Relaxed structures: YSc3In2N6

One point defect at a time was put into YSc3In2N6: N vacancy (next to 3 In and 3 Sc); In vacancy; Sc-on-In antisite. The perfect cell has 36 atoms. Its lattice was held, and the atoms relaxed.

YSc3In2N6 (P-3m1), relaxed in r2SCAN:
{"group": "P-3m1", "cell": {"a": 3.286, "c": 15.813}, "sites": [["In", "2d", "1/3", "2/3", 0.8263], ["N", "2c", 0, 0, 0.2595], ["N", "2d", "1/3", "2/3", 0.0884], ["N", "2d", "1/3", "2/3", 0.5811], ["Sc", "1b", 0, 0, 0.5], ["Sc", "2d", "1/3", "2/3", 0.3376], ["Y", "1a", 0, 0, 0]]}

YSc3In2N6 (P-3m1), relaxed in PBEsol:
{"group": "P-3m1", "cell": {"a": 3.272, "c": 15.696}, "sites": [["In", "2d", "1/3", "2/3", 0.1738], ["N", "2c", 0, 0, 0.2603], ["N", "2d", "1/3", "2/3", 0.4191], ["N", "2d", "1/3", "2/3", 0.9121], ["Sc", "1b", 0, 0, 0.5], ["Sc", "2d", "1/3", "2/3", 0.6622], ["Y", "1a", 0, 0, 0]]}

YSc3In2N6 (P-3m1), relaxed in r2SCAN+D3(BJ)-ATM:
{"group": "P-3m1", "cell": {"a": 3.278, "c": 15.773}, "sites": [["In", "2d", "1/3", "2/3", 0.8263], ["N", "2c", 0, 0, 0.2596], ["N", "2d", "1/3", "2/3", 0.0884], ["N", "2d", "1/3", "2/3", 0.581], ["Sc", "1b", 0, 0, 0.5], ["Sc", "2d", "1/3", "2/3", 0.3376], ["Y", "1a", 0, 0, 0]]}

A neutral N vacancy (next to 3 In and 3 Sc) in YSc3In2N6 (P-3m1), 36-atom cell, relaxed in r2SCAN:
{"group": "P31m", "cell": {"a": 5.691, "c": 15.813}, "sites": [["In", "3c", 0, 0.3281, 0.1732], ["In", "3c", 0, 0.6662, 0.8252], ["N", "1a", 0, 0, 0.7411], ["N", "2b", "1/3", "2/3", 0.2594], ["N", "2b", "1/3", "2/3", 0.741], ["N", "3c", 0, 0.3322, 0.4162], ["N", "3c", 0, 0.3332, 0.9121], ["N", "3c", 0, 0.6643, 0.0886], ["N", "3c", 0, 0.6653, 0.5807], ["Sc", "1a", 0, 0, 0.4983], ["Sc", "2b", "1/3", "2/3", 0.5027], ["Sc", "3c", 0, 0.332, 0.6615], ["Sc", "3c", 0, 0.6452, 0.3417], ["Y", "1a", 0, 0, 0.9979], ["Y", "2b", "1/3", "2/3", 0.9991]]}

A neutral N vacancy (next to 3 In and 3 Sc) in YSc3In2N6 (P-3m1), 36-atom cell, relaxed in PBEsol:
{"group": "P31m", "cell": {"a": 5.667, "c": 15.696}, "sites": [["In", "3c", 0, 0.3339, 0.1748], ["In", "3c", 0, 0.6728, 0.8265], ["N", "1a", 0, 0, 0.2597], ["N", "2b", "1/3", "2/3", 0.2598], ["N", "2b", "1/3", "2/3", 0.7397], ["N", "3c", 0, 0.3348, 0.4195], ["N", "3c", 0, 0.3358, 0.9118], ["N", "3c", 0, 0.6667, 0.0874], ["N", "3c", 0, 0.668, 0.5837], ["Sc", "1a", 0, 0, 0.5017], ["Sc", "2b", "1/3", "2/3", 0.4973], ["Sc", "3c", 0, 0.3546, 0.6581], ["Sc", "3c", 0, 0.668, 0.3387], ["Y", "1a", 0, 0, 0.0022], ["Y", "2b", "1/3", "2/3", 0.0007]]}

A neutral N vacancy (next to 3 In and 3 Sc) in YSc3In2N6 (P-3m1), 36-atom cell, relaxed in r2SCAN+D3(BJ)-ATM:
{"group": "P31m", "cell": {"a": 5.678, "c": 15.773}, "sites": [["In", "3c", 0, 0.3277, 0.1734], ["In", "3c", 0, 0.6662, 0.8252], ["N", "1a", 0, 0, 0.741], ["N", "2b", "1/3", "2/3", 0.2594], ["N", "2b", "1/3", "2/3", 0.741], ["N", "3c", 0, 0.3318, 0.4162], ["N", "3c", 0, 0.3332, 0.912], ["N", "3c", 0, 0.6643, 0.0887], ["N", "3c", 0, 0.6654, 0.5806], ["Sc", "1a", 0, 0, 0.4984], ["Sc", "2b", "1/3", "2/3", 0.5027], ["Sc", "3c", 0, 0.3321, 0.6615], ["Sc", "3c", 0, 0.6456, 0.3417], ["Y", "1a", 0, 0, 0.9979], ["Y", "2b", "1/3", "2/3", 0.9992]]}

A neutral In vacancy in YSc3In2N6 (P-3m1), 36-atom cell, spin-polarized, relaxed in r2SCAN:
{"group": "P31m", "cell": {"a": 5.691, "c": 15.813}, "sites": [["In", "2b", "1/3", "2/3", 0.1768], ["In", "3c", 0, 0.3362, 0.8266], ["N", "1a", 0, 0, 0.42], ["N", "1a", 0, 0, 0.9119], ["N", "2b", "1/3", "2/3", 0.4223], ["N", "2b", "1/3", "2/3", 0.9108], ["N", "3c", 0, 0.3333, 0.5816], ["N", "3c", 0, 0.3484, 0.085], ["N", "3c", 0, 0.6482, 0.2647], ["N", "3c", 0, 0.6673, 0.7402], ["Sc", "1a", 0, 0, 0.6608], ["Sc", "2b", "1/3", "2/3", 0.6609], ["Sc", "3c", 0, 0.323, 0.332], ["Sc", "3c", 0, 0.664, 0.4969], ["Y", "3c", 0, 0.6711, 0.0037]]}

A neutral In vacancy in YSc3In2N6 (P-3m1), 36-atom cell, spin-polarized, relaxed in PBEsol:
{"group": "P31m", "cell": {"a": 5.667, "c": 15.696}, "sites": [["In", "2b", "1/3", "2/3", 0.8249], ["In", "3c", 0, 0.6643, 0.1727], ["N", "1a", 0, 0, 0.0897], ["N", "1a", 0, 0, 0.5802], ["N", "2b", "1/3", "2/3", 0.0889], ["N", "2b", "1/3", "2/3", 0.578], ["N", "3c", 0, 0.3332, 0.2613], ["N", "3c", 0, 0.3505, 0.7343], ["N", "3c", 0, 0.6518, 0.915], ["N", "3c", 0, 0.6669, 0.4193], ["Sc", "1a", 0, 0, 0.3391], ["Sc", "2b", "1/3", "2/3", 0.3389], ["Sc", "3c", 0, 0.3359, 0.5029], ["Sc", "3c", 0, 0.6768, 0.6678], ["Y", "3c", 0, 0.3269, 0.9944]]}

A neutral In vacancy in YSc3In2N6 (P-3m1), 36-atom cell, spin-polarized, relaxed in r2SCAN+D3(BJ)-ATM:
{"group": "P31m", "cell": {"a": 5.678, "c": 15.773}, "sites": [["In", "2b", "1/3", "2/3", 0.1768], ["In", "3c", 0, 0.3362, 0.8265], ["N", "1a", 0, 0, 0.42], ["N", "1a", 0, 0, 0.9117], ["N", "2b", "1/3", "2/3", 0.4222], ["N", "2b", "1/3", "2/3", 0.9108], ["N", "3c", 0, 0.3333, 0.5815], ["N", "3c", 0, 0.348, 0.0852], ["N", "3c", 0, 0.6488, 0.2646], ["N", "3c", 0, 0.6673, 0.7402], ["Sc", "1a", 0, 0, 0.6608], ["Sc", "2b", "1/3", "2/3", 0.6609], ["Sc", "3c", 0, 0.323, 0.3321], ["Sc", "3c", 0, 0.6641, 0.4969], ["Y", "3c", 0, 0.6711, 0.0038]]}

A neutral Sc-on-In antisite in YSc3In2N6 (P-3m1), 36-atom cell, relaxed in r2SCAN:
{"group": "P31m", "cell": {"a": 5.691, "c": 15.813}, "sites": [["In", "2b", "1/3", "2/3", 0.1735], ["In", "3c", 0, 0.3332, 0.8264], ["N", "1a", 0, 0, 0.4197], ["N", "1a", 0, 0, 0.9112], ["N", "2b", "1/3", "2/3", 0.4185], ["N", "2b", "1/3", "2/3", 0.9117], ["N", "3c", 0, 0.3244, 0.089], ["N", "3c", 0, 0.3335, 0.581], ["N", "3c", 0, 0.6666, 0.7404], ["N", "3c", 0, 0.6751, 0.2587], ["Sc", "1a", 0, 0, 0.1746], ["Sc", "1a", 0, 0, 0.6626], ["Sc", "2b", "1/3", "2/3", 0.6624], ["Sc", "3c", 0, 0.3334, 0.3378], ["Sc", "3c", 0, 0.6672, 0.5001], ["Y", "3c", 0, 0.6668, 0]]}

A neutral Sc-on-In antisite in YSc3In2N6 (P-3m1), 36-atom cell, relaxed in PBEsol:
{"group": "P31m", "cell": {"a": 5.667, "c": 15.696}, "sites": [["In", "2b", "1/3", "2/3", 0.8264], ["In", "3c", 0, 0.6668, 0.1737], ["N", "1a", 0, 0, 0.0884], ["N", "1a", 0, 0, 0.58], ["N", "2b", "1/3", "2/3", 0.0879], ["N", "2b", "1/3", "2/3", 0.5815], ["N", "3c", 0, 0.3237, 0.7406], ["N", "3c", 0, 0.3334, 0.2605], ["N", "3c", 0, 0.6665, 0.4192], ["N", "3c", 0, 0.6769, 0.9113], ["Sc", "1a", 0, 0, 0.3376], ["Sc", "1a", 0, 0, 0.8252], ["Sc", "2b", "1/3", "2/3", 0.3378], ["Sc", "3c", 0, 0.3327, 0.4999], ["Sc", "3c", 0, 0.6664, 0.662], ["Y", "3c", 0, 0.3332, 0]]}

A neutral Sc-on-In antisite in YSc3In2N6 (P-3m1), 36-atom cell, relaxed in r2SCAN+D3(BJ)-ATM:
{"group": "P31m", "cell": {"a": 5.678, "c": 15.773}, "sites": [["In", "2b", "1/3", "2/3", 0.1736], ["In", "3c", 0, 0.3332, 0.8263], ["N", "1a", 0, 0, 0.4197], ["N", "1a", 0, 0, 0.9111], ["N", "2b", "1/3", "2/3", 0.4185], ["N", "2b", "1/3", "2/3", 0.9116], ["N", "3c", 0, 0.3244, 0.0891], ["N", "3c", 0, 0.3335, 0.5809], ["N", "3c", 0, 0.6666, 0.7403], ["N", "3c", 0, 0.675, 0.2588], ["Sc", "1a", 0, 0, 0.1747], ["Sc", "1a", 0, 0, 0.6625], ["Sc", "2b", "1/3", "2/3", 0.6624], ["Sc", "3c", 0, 0.3335, 0.3378], ["Sc", "3c", 0, 0.6672, 0.5001], ["Y", "3c", 0, 0.6668, 0]]}
